Relaxed structures: LaScO3

In LaScO3, every Sc atom was replaced by Y or In. Each began in the structure of LaScO3, and the atoms and the lattice relaxed within its symmetry.

LaScO3 (P21/m), relaxed in PBEsol (VASP):
{"group": "P2_1/m", "cell": {"a": 6.11, "b": 3.986, "c": 6.661, "beta": 106.14}, "sites": [["La", "2e", 0.4805, 0.25, 0.7552], ["O", "2e", 0.0547, 0.25, 0.636], ["O", "2e", 0.3139, 0.75, 0.89], ["O", "2e", 0.3367, 0.25, 0.3424], ["Sc", "2e", 0.005, 0.25, 0.3187]]}

LaScO3 (P21/m), relaxed in LDA (Quantum ESPRESSO):
{"group": "P2_1/m", "cell": {"a": 6.05, "b": 3.957, "c": 6.587, "beta": 105.93}, "sites": [["La", "2e", 0.4799, 0.25, 0.754], ["O", "2e", 0.0523, 0.25, 0.6359], ["O", "2e", 0.3131, 0.75, 0.8886], ["O", "2e", 0.3376, 0.25, 0.3448], ["Sc", "2e", 0.0052, 0.25, 0.3189]]}

LaScO3 (P21/m), relaxed in r2SCAN (VASP):
{"group": "P2_1/m", "cell": {"a": 6.14, "b": 4.021, "c": 6.707, "beta": 106.06}, "sites": [["La", "2e", 0.4814, 0.25, 0.7558], ["O", "2e", 0.0516, 0.25, 0.6359], ["O", "2e", 0.3122, 0.75, 0.8906], ["O", "2e", 0.3368, 0.25, 0.3421], ["Sc", "2e", 0.0051, 0.25, 0.3188]]}

LaYO3 (P21/m), relaxed in PBEsol (VASP):
{"group": "P2_1/m", "cell": {"a": 5.858, "b": 3.757, "c": 6.618, "beta": 90.66}, "sites": [["La", "2e", 0.2426, 0.75, 0.4007], ["O", "2e", 0.0156, 0.25, 0.2188], ["O", "2e", 0.3398, 0.25, 0.5948], ["O", "2e", 0.3615, 0.75, 0.0721], ["Y", "2e", 0.2498, 0.25, 0.9236]]}

LaYO3 (P21/m), relaxed in r2SCAN (VASP):
{"group": "P2_1/m", "cell": {"a": 5.928, "b": 3.775, "c": 6.67, "beta": 90.77}, "sites": [["La", "2e", 0.2435, 0.75, 0.3997], ["O", "2e", 0.015, 0.25, 0.217], ["O", "2e", 0.3385, 0.25, 0.5948], ["O", "2e", 0.3621, 0.75, 0.0726], ["Y", "2e", 0.2499, 0.25, 0.9232]]}

LaInO3 (P21/m), relaxed in PBEsol (VASP):
{"group": "P2_1/m", "cell": {"a": 6.115, "b": 4.093, "c": 6.655, "beta": 105.24}, "sites": [["In", "2e", 0.0094, 0.25, 0.3039], ["La", "2e", 0.4753, 0.25, 0.752], ["O", "2e", 0.0533, 0.25, 0.6447], ["O", "2e", 0.3147, 0.75, 0.9018], ["O", "2e", 0.3563, 0.25, 0.3471]]}

LaInO3 (P21/m), relaxed in LDA (Quantum ESPRESSO):
{"group": "P2_1/m", "cell": {"a": 6.035, "b": 4.059, "c": 6.568, "beta": 104.82}, "sites": [["In", "2e", 0.0103, 0.25, 0.3035], ["La", "2e", 0.4735, 0.25, 0.7508], ["O", "2e", 0.0478, 0.25, 0.6441], ["O", "2e", 0.3124, 0.75, 0.901], ["O", "2e", 0.3574, 0.25, 0.3492]]}

LaYO3 (P21/m), held on the lattice of LaScO3, relaxed in PBEsol (VASP):
{"group": "P2_1/m", "cell": {"a": 6.11, "b": 3.986, "c": 6.661, "beta": 106.14}, "sites": [["La", "2e", 0.465, 0.25, 0.7516], ["O", "2e", 0.0573, 0.25, 0.6349], ["O", "2e", 0.3058, 0.75, 0.92], ["O", "2e", 0.3816, 0.25, 0.3477], ["Y", "2e", 0.0244, 0.25, 0.295]]}

LaYO3 (P21/m), held on the lattice of LaScO3, relaxed in LDA (Quantum ESPRESSO):
{"group": "P2_1/m", "cell": {"a": 6.051, "b": 3.957, "c": 6.589, "beta": 105.97}, "sites": [["La", "2e", 0.4623, 0.25, 0.7505], ["O", "2e", 0.0535, 0.25, 0.6342], ["O", "2e", 0.3047, 0.75, 0.9199], ["O", "2e", 0.385, 0.25, 0.3498], ["Y", "2e", 0.0267, 0.25, 0.2936]]}

LaYO3 (P21/m), held on the lattice of LaScO3, relaxed in r2SCAN (VASP):
{"group": "P2_1/m", "cell": {"a": 6.14, "b": 4.021, "c": 6.706, "beta": 106.05}, "sites": [["La", "2e", 0.4644, 0.25, 0.7516], ["O", "2e", 0.0546, 0.25, 0.6353], ["O", "2e", 0.3019, 0.75, 0.9235], ["O", "2e", 0.3827, 0.25, 0.3472], ["Y", "2e", 0.0254, 0.25, 0.2946]]}
